Relaxed structures: Hf5CuSn3

Biaxial strain was applied to Hf5CuSn3 in the (0001) plane. Positive strain is tensile. The atoms and the rest of the lattice relaxed, so that the only stress is the imposed one.

Hf5CuSn3 (P63/mcm), -1% biaxial strain in the (0001) plane, relaxed in PBEsol:
{"group": "P6_3/mcm", "cell": {"a": 8.4, "c": 5.783}, "sites": [["Cu", "2b", 0, 0, 0], ["Hf", "4d", "1/3", "2/3", 0], ["Hf", "6g", 0, 0.2628, 0.25], ["Sn", "6g", 0, 0.3872, 0.75]]}

Hf5CuSn3 (P63/mcm), +1% biaxial strain in the (0001) plane, relaxed in PBEsol:
{"group": "P6_3/mcm", "cell": {"a": 8.57, "c": 5.721}, "sites": [["Cu", "2b", 0, 0, 0], ["Hf", "4d", "1/3", "2/3", 0], ["Hf", "6g", 0, 0.2621, 0.25], ["Sn", "6g", 0, 0.3872, 0.75]]}

Hf5CuSn3 (P63/mcm), +2% biaxial strain in the (0001) plane, relaxed in PBEsol:
{"group": "P6_3/mcm", "cell": {"a": 8.655, "c": 5.693}, "sites": [["Cu", "2b", 0, 0, 0], ["Hf", "4d", "1/3", "2/3", 0], ["Hf", "6g", 0, 0.2615, 0.25], ["Sn", "6g", 0, 0.3872, 0.75]]}

Hf5CuSn3 (P63/mcm), +2% biaxial strain in the (0001) plane, other dimensions held, relaxed in PBEsol:
{"group": "P6_3/mcm", "cell": {"a": 8.655, "c": 5.751}, "sites": [["Cu", "2b", 0, 0, 0], ["Hf", "4d", "1/3", "2/3", 0], ["Hf", "6g", 0, 0.2612, 0.25], ["Sn", "6g", 0, 0.3875, 0.75]]}
